Ir2GaAl (P4/mmm)

Ir2GaAl was built from Co2GaAl (P4/mmm) by replacing Co by Ir.

How was it computed?
We optimised the atoms and lattice with plane-wave r2SCAN in our DFT code, keeping the symmetry. For comparison we relaxed it with PBEsol (our DFT code).

Computing times, on virtual CPUs of a shared AMD EPYC server
Method | k-points | One run
r2SCAN (our DFT code) | 12×12×6 | 26 s on 1 CPU
PBEsol (our DFT code) | 12×12×6 | 15 s on 1 CPU
revTPSS (VASP) | 12×12×6 | not given
HSE06 (our DFT code) | 10×10×5 | 45 s on 2 CPUs
One run is the wall time to compute the 4-atom cell from scratch, at fixed geometry with those k-points, plus any analysis of its bands, orbitals and charges, which differs between methods.

The plasma energy is the unscreened one, from the bands' slopes on the Fermi surface, which was sampled on a fine grid of its own, and not on the k-mesh. It is not the plasmon's energy, which is shifted by transitions between bands. Among metals that have been measured, Drude fits to optical data mostly come within 10% of such values for simple and noble metals. They are up to about 40% lower for transition metals and their compounds, and lower still for strongly correlated ones. The mean over directions is a root mean square. Spin-orbit coupling can matter with Ir: in tests on metals with 5d elements, it lowered the plasma energy by 5% typically and 17% at most. The resistivity is only the part that phonons cause in a perfect, ordered crystal, by the Boltzmann equation with harmonic phonons and no thermal expansion. In tests, half of 74 compounds measured 1.1 to 2 times r2SCAN's value, or 1.2 to 2.1 times PBEsol's, in part from their defects. A quarter measured more, carbides often several times as much, and a few about a third less than was computed. Spin-orbit coupling is left out, and can matter with Ir: in tests with Ta, W, Re, Ir and Pt, leaving it out put the resistivity 4 to 36% low. The mean over directions is the inverse of the mean conductivity, and is near a polycrystal's value.

Where are the atoms?
The crystal is tetragonal (P4/mmm). Its primitive cell in fractional coordinates:
a, b, c = 3.009, 3.009, 6.017 Å; α, β, γ = 90°, 90°, 90°
Al 0.5 0.5 0.5
Ir 0 0 0.2522
Ir 0 0 0.7478
Ga 0.5 0.5 0

What is known of its stability?
At 0 K, r2SCAN finds no imaginary vibration in a supercell of 200 atoms.

What does the calculation predict?
Property | Method and value
Formation energy (eV/atom) | r2SCAN gives −0.726, PBEsol gives −0.655
Volume per atom (Å³) | r2SCAN gives 13.62, PBEsol gives 13.56
Resistivity from phonons at 300 K (mean over directions), in μΩ cm | r2SCAN gives 8.26, PBEsol gives 8.65
Drude plasma energy (mean over directions), in eV | r2SCAN gives 4.61, PBEsol gives 4.70

It has no band gap in r2SCAN, and the states at the Fermi level are mainly Ir d. It has none in HSE06 either.